Relaxed structures: TaNbN2

Hydrostatic pressure was applied to TaNbN2. The atoms and the lattice relaxed at each pressure.

TaNbN2 (Pmm2), at 1.5 GPa, relaxed in PBEsol (Quantum ESPRESSO):
{"group": "Pmm2", "cell": {"a": 2.86, "b": 2.925, "c": 5.064}, "sites": [["N", "1a", 0, 0, 0.6704], ["N", "1b", 0, 0.5, 0.1631], ["Nb", "1c", 0.5, 0, 0.3324], ["Ta", "1d", 0.5, 0.5, 0.8341]]}

TaNbN2 (Pmm2), at 3 GPa, relaxed in PBEsol (Quantum ESPRESSO):
{"group": "Pmm2", "cell": {"a": 2.856, "b": 2.921, "c": 5.057}, "sites": [["N", "1a", 0, 0, 0.6703], ["N", "1b", 0, 0.5, 0.1631], ["Nb", "1c", 0.5, 0, 0.3325], ["Ta", "1d", 0.5, 0.5, 0.8341]]}

TaNbN2 (Pmm2), at 6 GPa, relaxed in PBEsol (Quantum ESPRESSO):
{"group": "Pmm2", "cell": {"a": 2.85, "b": 2.912, "c": 5.042}, "sites": [["N", "1a", 0, 0, 0.6702], ["N", "1b", 0, 0.5, 0.1632], ["Nb", "1c", 0.5, 0, 0.3325], ["Ta", "1d", 0.5, 0.5, 0.8341]]}
